Relaxed structures: PdIn

In PdIn, one In atom in 16 was replaced by Mn, Mo or Sb. All runs used one cell of 32 atoms, in which the atoms and the lattice relaxed.

PdIn (Pm-3m), relaxed in SG4 (VASP):
{"group": "Pm-3m", "cell": {"a": 3.248}, "sites": [["In", "1b", 0.5, 0.5, 0.5], ["Pd", "1a", 0, 0, 0]]}

Mn substituting for In in PdIn (Pm-3m), 1 in 16, spin-polarized, relaxed in r2SCAN (our DFT code):
{"group": "Fm-3m", "cell": {"a": 13.033}, "sites": [["In", "4b", 0, 0, 0.5], ["In", "8c", 0.25, 0.25, 0.25], ["In", "24d", 0, 0.25, 0.25], ["In", "24e", 0, 0, 0.2469], ["Mn", "4a", 0, 0, 0], ["Pd", "32f", 0.1243, 0.1243, 0.1243], ["Pd", "32f", 0.1247, 0.1247, 0.3753]]}

Mn substituting for In in PdIn (Pm-3m), 1 in 16, spin-polarized, relaxed in PBEsol (our DFT code):
{"group": "Fm-3m", "cell": {"a": 12.946}, "sites": [["In", "4b", 0, 0, 0.5], ["In", "8c", 0.25, 0.25, 0.25], ["In", "24d", 0, 0.25, 0.25], ["In", "24e", 0, 0, 0.247], ["Mn", "4a", 0, 0, 0], ["Pd", "32f", 0.1237, 0.1237, 0.1237], ["Pd", "32f", 0.1248, 0.1248, 0.3752]]}

Mn substituting for In in PdIn (Pm-3m), 1 in 16, spin-polarized, relaxed in r2SCAN+rVV10 (our DFT code):
{"group": "Fm-3m", "cell": {"a": 12.971}, "sites": [["In", "4b", 0, 0, 0.5], ["In", "8c", 0.25, 0.25, 0.25], ["In", "24d", 0, 0.25, 0.25], ["In", "24e", 0, 0, 0.247], ["Mn", "4a", 0, 0, 0], ["Pd", "32f", 0.1243, 0.1243, 0.1243], ["Pd", "32f", 0.1247, 0.1247, 0.3753]]}

Mo substituting for In in PdIn (Pm-3m), 1 in 16, spin-polarized, relaxed in r2SCAN (our DFT code):
{"group": "Fm-3m", "cell": {"a": 13.056}, "sites": [["In", "4b", 0, 0, 0.5], ["In", "8c", 0.25, 0.25, 0.25], ["In", "24d", 0, 0.25, 0.25], ["In", "24e", 0, 0, 0.2445], ["Mo", "4a", 0, 0, 0], ["Pd", "32f", 0.1239, 0.1239, 0.3761], ["Pd", "32f", 0.1267, 0.1267, 0.1267]]}

Mo substituting for In in PdIn (Pm-3m), 1 in 16, spin-polarized, relaxed in PBEsol (our DFT code):
{"group": "Fm-3m", "cell": {"a": 12.966}, "sites": [["In", "4b", 0, 0, 0.5], ["In", "8c", 0.25, 0.25, 0.25], ["In", "24d", 0, 0.25, 0.25], ["In", "24e", 0, 0, 0.2448], ["Mo", "4a", 0, 0, 0], ["Pd", "32f", 0.124, 0.124, 0.376], ["Pd", "32f", 0.1254, 0.1254, 0.1254]]}

Mo substituting for In in PdIn (Pm-3m), 1 in 16, spin-polarized, relaxed in r2SCAN+rVV10 (our DFT code):
{"group": "Fm-3m", "cell": {"a": 12.994}, "sites": [["In", "4b", 0, 0, 0.5], ["In", "8c", 0.25, 0.25, 0.25], ["In", "24d", 0, 0.25, 0.25], ["In", "24e", 0, 0, 0.2448], ["Mo", "4a", 0, 0, 0], ["Pd", "32f", 0.124, 0.124, 0.376], ["Pd", "32f", 0.1266, 0.1266, 0.1266]]}

Sb substituting for In in PdIn (Pm-3m), 1 in 16, relaxed in r2SCAN (our DFT code):
{"group": "Fm-3m", "cell": {"a": 13.113}, "sites": [["In", "4b", 0, 0, 0.5], ["In", "8c", 0.25, 0.25, 0.25], ["In", "24d", 0, 0.25, 0.25], ["In", "24e", 0, 0, 0.2518], ["Pd", "32f", 0.1253, 0.1253, 0.3747], ["Pd", "32f", 0.1265, 0.1265, 0.1265], ["Sb", "4a", 0, 0, 0]]}

Sb substituting for In in PdIn (Pm-3m), 1 in 16, relaxed in PBEsol (our DFT code):
{"group": "Fm-3m", "cell": {"a": 13.03}, "sites": [["In", "4b", 0, 0, 0.5], ["In", "8c", 0.25, 0.25, 0.25], ["In", "24d", 0, 0.25, 0.25], ["In", "24e", 0, 0, 0.2517], ["Pd", "32f", 0.1254, 0.1254, 0.3746], ["Pd", "32f", 0.1262, 0.1262, 0.1262], ["Sb", "4a", 0, 0, 0]]}

Sb substituting for In in PdIn (Pm-3m), 1 in 16, relaxed in SG4 (VASP):
{"group": "Fm-3m", "cell": {"a": 13.029}, "sites": [["In", "4b", 0, 0, 0.5], ["In", "8c", 0.25, 0.25, 0.25], ["In", "24d", 0, 0.25, 0.25], ["In", "24e", 0, 0, 0.2518], ["Pd", "32f", 0.1254, 0.1254, 0.3746], ["Pd", "32f", 0.1259, 0.1259, 0.1259], ["Sb", "4a", 0, 0, 0]]}

Sb substituting for In in PdIn (Pm-3m), 1 in 16, relaxed in r2SCAN+rVV10 (our DFT code):
{"group": "Fm-3m", "cell": {"a": 13.048}, "sites": [["In", "4b", 0, 0, 0.5], ["In", "8c", 0.25, 0.25, 0.25], ["In", "24d", 0, 0.25, 0.25], ["In", "24e", 0, 0, 0.2518], ["Pd", "32f", 0.1253, 0.1253, 0.3747], ["Pd", "32f", 0.1263, 0.1263, 0.1263], ["Sb", "4a", 0, 0, 0]]}

Sb substituting for In in PdIn (Pm-3m), 1 in 16, relaxed in HSE06 (our DFT code):
{"group": "Fm-3m", "cell": {"a": 13.119}, "sites": [["In", "4b", 0, 0, 0.5], ["In", "8c", 0.25, 0.25, 0.25], ["In", "24d", 0, 0.25, 0.25], ["In", "24e", 0, 0, 0.2517], ["Pd", "32f", 0.1253, 0.1253, 0.3747], ["Pd", "32f", 0.1261, 0.1261, 0.1261], ["Sb", "4a", 0, 0, 0]]}
